Relaxed structures: SnGe

Films of SnGe with (100) faces were cut to different thicknesses. Hydrogen caps every broken bond. Indices refer to the conventional cell of the ordered crystal (Pmna). On the cubic axes of the simpler crystal in which Ge and Sn aren't told apart, (100) is of the type {110}. The in-plane lattice was held at the bulk's, and all atoms relaxed.

SnGe (Pmna), relaxed in LDA (SIESTA):
{"group": "Pmna", "cell": {"a": 4.283, "b": 8.674, "c": 6.071}, "sites": [["Ge", "4h", 0, 0.1049, 0.1388], ["Sn", "4h", 0, 0.3566, 0.8944]]}

The (100) surface of SnGe (Pmna), 4.3 Å film, hydrogen-capped, relaxed in r2SCAN (VASP):
16
Lattice="8.7197 0 0 0 6.0999 0 0 0 17.8388" pbc="T T F"
H 5.74 1.379 6.398
H 2.98 4.721 6.398
H 0.811 1.4 6.699
H 7.908 4.7 6.699
Sn 5.586 2.365 7.803
Sn 3.134 3.735 7.803
Ge 0.949 2.273 7.96
Ge 7.771 3.826 7.96
Ge 0.949 0.777 9.879
Ge 7.771 5.323 9.879
Sn 5.586 0.685 10.036
Sn 3.134 5.415 10.036
H 0.811 1.65 11.14
H 7.908 4.45 11.14
H 5.74 1.671 11.44
H 2.98 4.429 11.44

The (100) surface of SnGe (Pmna), 4.3 Å film, hydrogen-capped, relaxed in PBEsol (GPAW):
16
Lattice="8.7036 0 0 0 6.0959 0 0 0 17.8388" pbc="T T F"
H 5.713 1.383 6.4
H 2.99 4.713 6.4
H 0.821 1.385 6.678
H 7.882 4.711 6.678
Sn 5.571 2.366 7.814
Sn 3.133 3.73 7.814
Ge 0.953 2.274 7.959
Ge 7.751 3.822 7.959
Ge 0.953 0.774 9.88
Ge 7.751 5.322 9.88
Sn 5.571 0.682 10.024
Sn 3.133 5.414 10.024
H 0.821 1.663 11.16
H 7.882 4.433 11.16
H 5.713 1.665 11.439
H 2.99 4.431 11.439

The (100) surface of SnGe (Pmna), 4.3 Å film, hydrogen-capped, relaxed in LDA (SIESTA):
16
Lattice="8.6738 0 0 0 6.0714 0 0 0 17.8388" pbc="T T F"
H 5.699 1.359 6.404
H 2.975 4.713 6.404
H 0.813 1.362 6.684
H 7.861 4.71 6.684
Sn 5.552 2.356 7.819
Sn 3.121 3.716 7.819
Ge 0.948 2.26 7.959
Ge 7.726 3.811 7.959
Ge 0.948 0.775 9.88
Ge 7.726 5.296 9.88
Sn 5.552 0.68 10.02
Sn 3.121 5.391 10.02
H 0.813 1.674 11.154
H 7.861 4.398 11.154
H 5.699 1.677 11.435
H 2.975 4.394 11.435

The (100) surface of SnGe (Pmna), 6.4 Å film, hydrogen-capped, relaxed in r2SCAN (VASP):
20
Lattice="8.7197 0 0 0 6.0999 0 0 0 19.9804" pbc="T T F"
H 5.806 1.458 6.319
H 2.914 4.642 6.319
H 0.743 1.342 6.772
H 7.977 4.758 6.772
Sn 5.607 2.392 7.756
Sn 3.113 3.708 7.756
Ge 0.929 2.246 8.007
Ge 7.791 3.854 8.007
Sn 5.584 0.695 9.99
Ge 0.951 0.805 9.99
Ge 7.769 5.295 9.99
Sn 3.136 5.405 9.99
Ge 0.929 2.246 11.973
Ge 7.791 3.854 11.973
Sn 5.607 2.392 12.224
Sn 3.113 3.708 12.224
H 0.743 1.342 13.208
H 7.977 4.758 13.208
H 5.806 1.458 13.661
H 2.914 4.642 13.661

The (100) surface of SnGe (Pmna), 6.4 Å film, hydrogen-capped, relaxed in PBEsol (GPAW):
20
Lattice="8.7036 0 0 0 6.0959 0 0 0 19.9804" pbc="T T F"
H 5.776 1.459 6.328
H 2.928 4.637 6.328
H 0.756 1.33 6.753
H 7.948 4.766 6.753
Sn 5.59 2.389 7.776
Sn 3.114 3.706 7.776
Ge 0.934 2.249 8.01
Ge 7.769 3.847 8.01
Sn 5.571 0.693 9.99
Ge 0.953 0.802 9.99
Ge 7.751 5.294 9.99
Sn 3.133 5.403 9.99
Ge 0.934 2.249 11.971
Ge 7.769 3.847 11.971
Sn 5.59 2.389 12.204
Sn 3.114 3.706 12.204
H 0.756 1.33 13.228
H 7.948 4.766 13.228
H 5.776 1.459 13.652
H 2.928 4.637 13.652

The (100) surface of SnGe (Pmna), 6.4 Å film, hydrogen-capped, relaxed in LDA (SIESTA):
20
Lattice="8.6738 0 0 0 6.0714 0 0 0 19.9804" pbc="T T F"
H 5.763 1.433 6.337
H 2.911 4.639 6.337
H 0.745 1.306 6.765
H 7.929 4.765 6.765
Sn 5.571 2.379 7.783
Sn 3.103 3.692 7.783
Ge 0.93 2.237 8.013
Ge 7.744 3.835 8.013
Sn 5.55 0.693 9.99
Ge 0.95 0.801 9.99
Ge 7.724 5.271 9.99
Sn 3.123 5.378 9.99
Ge 0.93 2.237 11.968
Ge 7.744 3.835 11.968
Sn 5.571 2.379 12.198
Sn 3.103 3.692 12.198
H 0.745 1.306 13.216
H 7.929 4.765 13.216
H 5.763 1.433 13.643
H 2.911 4.639 13.643

The (100) surface of SnGe (Pmna), 8.6 Å film, hydrogen-capped, relaxed in r2SCAN (VASP):
24
Lattice="8.7197 0 0 0 6.0999 0 0 0 22.1219" pbc="T T F"
H 5.844 1.527 6.253
H 2.875 4.572 6.253
H 0.707 1.306 6.832
H 8.013 4.794 6.832
Sn 5.621 2.409 7.72
Sn 3.099 3.691 7.72
Ge 0.917 2.236 8.045
Ge 7.803 3.864 8.045
Sn 5.589 0.687 9.937
Sn 3.13 5.413 9.937
Ge 0.946 0.815 10.046
Ge 7.774 5.285 10.046
Ge 0.946 2.235 12.075
Ge 7.774 3.865 12.075
Sn 5.589 2.363 12.185
Sn 3.13 3.737 12.185
Ge 0.917 0.814 14.077
Ge 7.803 5.286 14.077
Sn 5.621 0.641 14.402
Sn 3.099 5.459 14.402
H 0.707 1.744 15.29
H 8.013 4.356 15.29
H 5.844 1.523 15.869
H 2.875 4.577 15.869

The (100) surface of SnGe (Pmna), 8.6 Å film, hydrogen-capped, relaxed in PBEsol (GPAW):
24
Lattice="8.7036 0 0 0 6.0959 0 0 0 22.1219" pbc="T T F"
H 5.814 1.525 6.27
H 2.89 4.571 6.27
H 0.718 1.293 6.815
H 7.985 4.803 6.815
Sn 5.603 2.407 7.746
Sn 3.1 3.689 7.746
Ge 0.922 2.238 8.05
Ge 7.781 3.858 8.05
Sn 5.575 0.686 9.945
Sn 3.128 5.41 9.945
Ge 0.949 0.811 10.049
Ge 7.754 5.285 10.049
Ge 0.949 2.237 12.073
Ge 7.754 3.859 12.073
Sn 5.575 2.362 12.177
Sn 3.128 3.734 12.177
Ge 0.922 0.81 14.072
Ge 7.781 5.286 14.072
Sn 5.603 0.641 14.376
Sn 3.1 5.455 14.376
H 0.718 1.755 15.307
H 7.985 4.341 15.307
H 5.814 1.523 15.852
H 2.89 4.573 15.852

The (100) surface of SnGe (Pmna), 8.6 Å film, hydrogen-capped, relaxed in LDA (SIESTA):
24
Lattice="8.6738 0 0 0 6.0714 0 0 0 22.1219" pbc="T T F"
H 5.805 1.5 6.282
H 2.869 4.571 6.282
H 0.703 1.267 6.832
H 7.971 4.804 6.832
Sn 5.585 2.399 7.755
Sn 3.088 3.672 7.755
Ge 0.917 2.224 8.056
Ge 7.757 3.847 8.056
Sn 5.554 0.687 9.946
Sn 3.12 5.384 9.946
Ge 0.947 0.808 10.052
Ge 7.726 5.263 10.052
Ge 0.947 2.228 12.07
Ge 7.726 3.844 12.07
Sn 5.554 2.348 12.175
Sn 3.12 3.723 12.175
Ge 0.917 0.811 14.066
Ge 7.757 5.26 14.066
Sn 5.585 0.636 14.367
Sn 3.088 5.435 14.367
H 0.703 1.769 15.29
H 7.971 4.303 15.29
H 5.805 1.536 15.84
H 2.869 4.536 15.84
